Relaxed structures: TiNiAl

In TiNiAl, every Al atom was replaced by In or Sn. Each began in the structure of TiNiAl, and the atoms and the lattice relaxed within its symmetry.

TiNiSn (Amm2), spin-polarized, unstable to distortion according to a learned potential, relaxed in LDA (VASP):
{"group": "Amm2", "cell": {"a": 8.179, "b": 5.489, "c": 8.428}, "sites": [["Ni", "2a", 0, 0, 0.1748], ["Ni", "2b", 0.5, 0, 0.8579], ["Ni", "4d", 0, 0.2092, 0.415], ["Sn", "4c", 0.2192, 0, 0.9754], ["Sn", "4e", 0.5, 0.242, 0.61], ["Ti", "4c", 0.1659, 0, 0.6484], ["Ti", "4c", 0.2773, 0, 0.3347]]}

TiNiIn (Amm2), held on the lattice of TiNiAl, spin-polarized, relaxed in LDA (VASP):
{"group": "Amm2", "cell": {"a": 7.808, "b": 4.927, "c": 8.256}, "sites": [["In", "4c", 0.2335, 0, 0.9861], ["In", "4e", 0.5, 0.2433, 0.6027], ["Ni", "2a", 0, 0, 0.1721], ["Ni", "2b", 0.5, 0, 0.8442], ["Ni", "4d", 0, 0.2263, 0.4083], ["Ti", "4c", 0.1612, 0, 0.6605], ["Ti", "4c", 0.2777, 0, 0.3341]]}
